Monoclinic Pd2CoNi from first principles

Pd2CoNi was derived from Ir2CoNi (C2/m) by replacing Ir by Pd.

Structure relaxed by r2SCAN in our DFT code. Also run on that structure: LDA (VASP). Relaxed separately: PBEsol (our DFT code) and the machine-learned potential SevenNet-l3i5.

Computing times, on virtual CPUs of a shared AMD EPYC server
Method | k-points | One run
r2SCAN (our DFT code) | 16×16×9 | 3 min on 2 CPUs
PBEsol (our DFT code) | 16×16×9 | 90 s on 2 CPUs
LDA (VASP) | 16×16×9 | not given
r2SCAN (our DFT code, second run) | 16×16×9 | 2.9 min on 4 CPUs
SevenNet-l3i5 | n/a | under 1 s on 1 CPU
PBEsol+DMFT (w2dynamics) | 14×14×8 | not given
One run is the wall time to compute the 4-atom cell from scratch, at fixed geometry with those k-points, plus any analysis of its bands, orbitals and charges, which differs between methods. DMFT's k-points and times are for primitive cells, which can have fewer atoms, and one run covers its bands and all the iterations of its loop.

The Fermi velocity is from interpolated bands, which at times puts it 10 to 20% too low. The density of states is a broadened average over interpolated bands, and can be 20% or more from the value at the Fermi level itself. Bulk Pd2CoNi was computed with parallel spins. At its relaxed geometry under PBEsol, the lower of two antiparallel starts ends about 80 meV per magnetic atom higher, and no other order was tried.

The crystal is monoclinic, C2/m (No. 12), with a = 8.607 Å, b = 2.680 Å, c = 4.649 Å, β = 100.2°. Its sites are Co 2a (0, 0, 0); Ni 2d (0, 1/2, 1/2); Pd 4i (0.249, 0, 0.748).

Property | r2SCAN | PBEsol | SevenNet-l3i5 | LDA
Formation energy (eV/atom) | 0.058 | 0.086 | 0.080 | n/a
Spin moment per atom (μB) | 0.85 | 0.80 | n/a | 0.79
Volume per atom (Å³) | 13.19 | 12.73 | 13.53 | n/a
Bulk modulus (GPa) | n/a | 212 | 171 | n/a
Density of states at E_F (states/eV per atom) | 0.66 | 1.17 | n/a | 1.28
Shear modulus (GPa) | n/a | 94 | 65 | n/a
Debye temperature from elasticity (K) | n/a | 421 | 355 | n/a
Highest phonon at Γ (cm⁻¹) | 254 | 272 | 257 | n/a
Mean Fermi velocity (10⁵ m/s) | 3.6 | 2.7 | n/a | 2.6

It has no band gap in r2SCAN, and the states at the Fermi level are mainly Pd d, Co d and Ni d. Dynamical mean-field theory (PBEsol+DMFT in w2dynamics; U = 7.3 eV and J = 0.88 eV on Co d; U = 8.5 eV and J = 0.93 eV on Ni d; U = 5.1 eV and J = 0.7 eV on Pd d) describes the paramagnet at 600 K. Such results depend on U and J. The paramagnet is a bad metal, in which d electrons of Co scatter too strongly to form quasiparticles, so it has no mass enhancement. It has unscreened d moments of up to 1.9 μB.

At 0 K, r2SCAN finds no imaginary vibration at the zone centre, though SevenNet-l3i5 finds it unstable, with imaginary vibration in a supercell of 32 atoms (down to 43i cm⁻¹). In r2SCAN it is unstable against its elements.